Relaxed structures: Cd4HgS5

One point defect at a time was put into Cd4HgS5: S vacancy (site 2 of 5); S vacancy (site 3 of 5); Hg interstitial. The perfect cell has 30 atoms. Its lattice was held, and the atoms relaxed.

Cd4HgS5 (Cm), relaxed in PBE (VASP):
{"group": "Cm", "cell": {"a": 7.285, "b": 4.206, "c": 17.322, "beta": 98.06}, "sites": [["Cd", "2a", 0.1001, 0.5, 0.8002], ["Cd", "2a", 0.2003, 0, 0.6007], ["Cd", "2a", 0.3996, 0, 0.1987], ["Cd", "2a", 0.4998, 0.5, 0.9995], ["Hg", "2a", 0.3002, 0.5, 0.4007], ["S", "2a", 0.0498, 0, 0.1494], ["S", "2a", 0.1499, 0.5, 0.95], ["S", "2a", 0.2503, 0, 0.7507], ["S", "2a", 0.3506, 0.5, 0.5517], ["S", "2a", 0.4495, 0, 0.3485]]}

A neutral S vacancy (site 2 of 5) in Cd4HgS5 (Cm), 30-atom cell, relaxed in PBE (VASP):
29
Lattice="0 -7.285 0 -6.309 -3.6425 0 2.103 -1.2142 -17.1514" pbc="T T T"
S -4.299 -9.669 -16.313
S -2.195 -6.018 -16.321
S -0.085 -2.37 -16.313
Cd -4.245 -9.726 -13.717
Cd -2.084 -6.082 -13.724
Cd -0.009 -2.389 -13.717
S -4.21 -7.279 -12.907
S -2.111 -3.642 -12.907
S -0.001 -7.284 -12.774
Cd -4.133 -7.226 -10.335
Cd -2.118 -3.735 -10.335
Cd 0.202 -7.402 -10.124
S -2.047 -8.55 -9.502
S 0.072 -4.88 -9.502
S -4.049 -4.948 -9.221
Hg -2.296 -9.086 -7.02
Hg 0.411 -4.397 -7.02
Hg -3.051 -5.524 -6.257
S -4.434 -9.838 -6.037
S -0.006 -2.168 -6.037
Cd -4.37 -9.594 -3.503
Cd -0.185 -2.346 -3.503
Cd -2.305 -5.955 -3.424
S -0.189 -7.176 -2.652
S -4.384 -7.19 -2.6
S -2.275 -3.536 -2.6
Cd -0.098 -7.228 -0.051
Cd -4.3 -7.234 -0.006
Cd -2.194 -3.586 -0.006

A neutral S vacancy (site 3 of 5) in Cd4HgS5 (Cm), 30-atom cell, relaxed in PBE (VASP):
29
Lattice="0 -7.285 0 -6.309 -3.6425 0 2.103 -1.2142 -17.1514" pbc="T T T"
S -2.109 -6.068 -16.29
S -4.21 -9.704 -16.24
S -0.01 -2.43 -16.24
Cd -4.227 -9.642 -13.685
Cd -2.153 -6.042 -13.746
Cd -0.073 -2.446 -13.685
S -0.031 -7.267 -12.856
S -4.244 -7.217 -12.753
S -2.181 -3.644 -12.753
Cd -0.426 -7.039 -10.386
Cd -4.243 -7.389 -10.187
Cd -2.032 -3.558 -10.187
S -2.141 -8.481 -9.291
S -0.035 -4.833 -9.291
Hg -4.024 -4.962 -8.182
Hg -2.034 -8.545 -6.363
Hg 0.074 -4.893 -6.363
S -4.136 -9.947 -6.074
S 0.238 -2.372 -6.074
S -2.178 -6.028 -6.029
Cd -4.169 -9.803 -3.507
Cd -2.116 -6.063 -3.472
Cd 0.096 -2.416 -3.507
S -4.174 -7.35 -2.577
S 0.007 -7.289 -2.567
S -2.031 -3.637 -2.577
Cd -4.211 -7.298 -0.027
Cd -0.017 -7.275 -0.013
Cd -2.094 -3.632 -0.027

A neutral Hg interstitial in Cd4HgS5 (Cm), 30-atom cell, relaxed in PBE (VASP):
31
Lattice="0 -7.285 0 -6.309 -3.6425 0 2.103 -1.2142 -17.1514" pbc="T T T"
Cd -2.133 -8.453 -17.096
Cd 2.051 -8.447 -17.119
S -4.256 -9.659 -16.351
S -2.129 -6.004 -16.373
S -0.039 -2.414 -16.355
Cd -4.213 -9.708 -13.803
Cd -2.09 -6.027 -13.837
Cd -0.03 -2.447 -13.819
S -4.192 -7.257 -13.089
S -0.015 -7.297 -13.069
S -2.122 -3.63 -12.935
Cd -4.032 -7.227 -10.57
Cd -0.096 -7.46 -10.541
Cd -2.22 -3.526 -10.401
S 0.155 -4.946 -9.945
S -4.306 -4.9 -9.589
S -2.131 -8.417 -9.462
Hg 0.831 -5.345 -7.644
Hg -1.72 -3.809 -7.613
Hg -4.257 -5.201 -6.977
Hg -1.875 -8.484 -6.315
S -4.157 -9.857 -5.867
S -2.009 -6.108 -5.912
S 0.178 -2.626 -5.776
Cd -2.187 -5.971 -3.396
Cd -4.367 -9.585 -3.311
Cd -0.007 -2.325 -3.262
S -2.192 -3.53 -2.625
S -4.235 -7.201 -2.483
S -0.103 -7.19 -2.508
Cd -2.139 -3.603 -0.081
